Computed properties of Ga4Al3Sb4As3 (Imm2)

Ga4Al3Sb4As3 was built from Ga4Al3P4As3 (Imm2; itself made from GaP by substitution) by replacing P by Sb.

Method
We optimised the atoms and lattice with plane-wave r2SCAN in our DFT code, keeping the symmetry. For comparison we relaxed it with the hybrid HSE06 (our DFT code) and PBEsol (our DFT code).

Computing times, on virtual CPUs of a shared AMD EPYC server
Method | k-points | One run
r2SCAN (our DFT code) | 5×5×5 | 3.6 min on 1 CPU
PBEsol (our DFT code) | 5×5×5 | 2.1 min on 1 CPU
r2SCAN+SOC (our DFT code) | 5×5×5 | 1.9 min on 4 CPUs
TASK (VASP) | 5×5×5 | not given
HSEsol+SOC (our DFT code) | 3×3×3 | 3.6 min on 8 CPUs
HSE06 (our DFT code) | 5×5×5 | 87 s on 8 CPUs
One run is the wall time to compute the 14-atom cell from scratch, at fixed geometry with those k-points, plus any analysis of its bands, orbitals and charges, which differs between methods.

Spin-orbit coupling is left out of the properties listed below, though the crystal holds Sb.

Structure
The crystal is orthorhombic (Imm2). Its primitive cell in fractional coordinates:
a, b, c = 4.218, 4.221, 20.964 Å; α, β, γ = 95.78°, 84.23°, 90°
Al 0.4321 0.5679 0.1358
Al 0.8555 0.1445 0.289
Al 0.279 0.721 0.4419
Sb 0.8938 0.6062 0.2124
Sb 0.3173 0.1827 0.3655
Sb 0.176 0.324 0.6481
Sb 0.4703 0.0297 0.0595
Ga 0.008 0.992 0.9839
Ga 0.7135 0.2865 0.5729
Ga 0.1384 0.8616 0.7232
Ga 0.5732 0.4268 0.8536
As 0.7466 0.7534 0.5069
As 0.6057 0.8943 0.7886
As 0.0407 0.4593 0.9186

Stability
At 0 K, PBEsol finds no imaginary vibration at the zone centre.

Properties
Property | r2SCAN | HSE06 | PBEsol
Band gap (eV) | 0.82 | 1.14 | 0.42
Formation energy (eV/atom) | −0.315 | −0.328 | −0.175
Volume per atom (Å³) | 26.39 | 26.44 | 26.19
Bulk modulus (GPa) | 61 | n/a | 59

In r2SCAN the gap is direct; the valence edge is mainly Sb p and As p.